Orthorhombic Ga3Al3P5As from first principles

The starting structure is that of GaAlP2 (P-4m2), with 1/6 of the P replaced by As in one ordered arrangement.

Method
PBE: plane-wave DFT (VASP), gave the structure
HSE06@PBE: hybrid DFT (GPAW), at the PBE geometry
PET-MAD-S 1.6: machine-learned potential, relaxed for itself

Computing times, on virtual CPUs of a shared server
Method | k-points | One run
PBE (VASP) | 6×2×4 | not given
LAK (VASP) | 6×2×4 | not given
HSE06@PBE (GPAW) | 4×1×3 | 43 s on 2 CPUs
PET-MAD-S 1.6 | n/a | under 1 s on 1 CPU
One run is the wall time to compute the 12-atom cell from scratch, at fixed geometry with those k-points, plus any analysis of its bands, orbitals and charges, which differs between methods.

The HSE06@PBE k-mesh misses a band edge, which was reached by a step of 0.51 eV along the PBE bands. The formation energy's elemental references include orthorhombic P.

Structure
data_Ga3Al3P5As
_symmetry_space_group_name_H-M 'Pmm2'
_symmetry_Int_Tables_number 25
_cell_length_a 3.924
_cell_length_b 11.773
_cell_length_c 5.532
_cell_angle_alpha 90
_cell_angle_beta 90
_cell_angle_gamma 90
loop_
_atom_site_label
_atom_site_fract_x
_atom_site_fract_y
_atom_site_fract_z
Al1 0.5 0.1727 0.4965
Al2 0.5 0.5 0.4977
P1 0 0.17 0.2519
P2 0 0.5 0.2505
P3 0.5 0.3359 0.7488
Ga1 0 0 0.0141
Ga2 0 0.3346 0.9976
As1 0.5 0 0.7481

Stability
At 0 K, PBE finds no imaginary vibration at the zone centre.

Properties
Property | Method and value
Band gap (eV) | PBE gives 1.42, HSE06@PBE gives 2.13
Formation energy (eV/atom) | PBE gives −0.500, PET-MAD-S 1.6 gives −0.608
Volume per atom (Å³) | PBE gives 21.30, PET-MAD-S 1.6 gives 20.78
Mean static permittivity | PBE gives 12.0
Bulk modulus (GPa) | PBE gives 77, PET-MAD-S 1.6 gives 76

In PBE the gap is indirect; the valence edge is mainly As p and P p.